Trigonal In5Ga3Sb8 from first principles

In5Ga3Sb8 was built from In5Ga3P8 (R3m; itself made from InP by substitution) by replacing P by Sb.

How was it computed?
The DFT code relaxed the cell in r2SCAN, with the DFT code's soft PAW datasets, plane waves to 500 eV, Gaussian smearing of 0.02 eV. A copy was also relaxed with PBEsol.

Computing times, on virtual CPUs of a shared AMD EPYC server
Method | k-points | One run
r2SCAN | 7×7×7 | 3.4 min on 4 CPUs
PBEsol | 7×7×7 | 3 min on 2 CPUs
HSE06 | 4×4×4 | 2.7 min on 8 CPUs
One run is the wall time to compute the 16-atom cell from scratch, at fixed geometry with those k-points, plus any analysis of its bands, orbitals and charges, which differs between methods. Semilocal runs correct the energies, forces and stresses of HSE06 for a coarse k-mesh, and a single run's time leaves them out.

For the thermal conductivity, force constants were fitted to randomly displaced supercells, with k-meshes of their own, for the phonons' Boltzmann equation with three-phonon, four-phonon and isotope scattering. The crystal is perfect, ordered and at its 0 K volume, and conduction and scattering by electrons are left out. With r2SCAN or PBEsol, half of about 90 measured crystals came within a fifth and nine in ten within a factor of 2, not counting the softest and most anharmonic, for which no value is given. Where a gap was too narrow for Born charges, long-range dipole forces are left out, which in tests changed a value by up to about 10%. A random alloy can conduct several times less than an ordered one, and tens of times less if its masses differ widely. A learned potential lacks long-range dipole forces, and is typically 10 to 25% from DFT.

Where are the atoms?
data_In5Ga3Sb8
_symmetry_space_group_name_H-M 'R3m'
_symmetry_Int_Tables_number 160
_cell_length_a 4.526
_cell_length_b 4.526
_cell_length_c 88.851
_cell_angle_alpha 90
_cell_angle_beta 90
_cell_angle_gamma 120
loop_
_atom_site_label
_atom_site_fract_x
_atom_site_fract_y
_atom_site_fract_z
Sb1 0 0 0.9711
Sb2 0 0 0.5946
Sb3 0 0 0.218
Sb4 0 0 0.8456
Sb5 0 0 0.4691
Sb6 0 0 0.0926
Sb7 0 0 0.716
Sb8 0 0 0.3435
Ga1 0 0 0.001
Ga2 0 0 0.8755
Ga3 0 0 0.3735
In1 0 0 0.6264
In2 0 0 0.2499
In3 0 0 0.5009
In4 0 0 0.1244
In5 0 0 0.7479

What does the calculation predict?
Method | Formation energy (eV/atom) | Volume per atom (Å³) | Mean lattice thermal conductivity at 300 K (W/(m K)) | Bulk modulus (GPa)
r2SCAN | −0.216 | 32.85 | 10.0 | n/a
PBEsol | −0.071 | 32.35 | 7.8 | 45

It has no band gap in r2SCAN.

What is known of its stability?
At 0 K, r2SCAN finds no imaginary vibration at the zone centre.